Relaxed structures: MgCoAu

In MgCoAu at 5 GPa, every Co atom was replaced by Fe, Ni or Cu. Each began in the structure of MgCoAu, and the atoms and the lattice relaxed at 5 GPa within its symmetry.

MgFeAu (Amm2), at 5 GPa, spin-polarized, relaxed in PBE:
{"group": "Amm2", "cell": {"a": 4.337, "b": 8.552, "c": 4.975}, "sites": [["Au", "4d", 0, 0.1636, 0.8308], ["Fe", "2a", 0, 0, 0.2949], ["Fe", "2b", 0.5, 0, 0.0381], ["Mg", "4e", 0.5, 0.1649, 0.5027]]}
